Relaxed structures: Au2PbP2

In Au2PbP2, a fraction x of the Pb atoms was replaced by Si. Every composition used one cell of 10 atoms with 2 of these sites, and the atoms and the lattice relaxed.

Au4PbSiP4 (Amm2), unstable to distortion according to a learned potential, relaxed in PBEsol (Quantum ESPRESSO):
{"group": "Amm2", "cell": {"a": 10.908, "b": 3.18, "c": 11.423}, "sites": [["Au", "2a", 0, 0, 0.7862], ["Au", "2b", 0.5, 0, 0.2339], ["Au", "4c", 0.2982, 0, 0.9946], ["P", "4c", 0.2118, 0, 0.804], ["P", "4c", 0.292, 0, 0.2], ["Pb", "2a", 0, 0, 0.532], ["Si", "2b", 0.5, 0, 0.4507]]}

Au2SiP2 (Cmcm), unstable to distortion according to a learned potential, relaxed in PBEsol (Quantum ESPRESSO):
{"group": "Cmcm", "cell": {"a": 3.103, "b": 11.148, "c": 11.064}, "sites": [["Au", "4a", 0, 0, 0], ["Au", "4c", 0, 0.2384, 0.75], ["P", "8f", 0, 0.2018, 0.5458], ["Si", "4c", 0, 0.4654, 0.75]]}
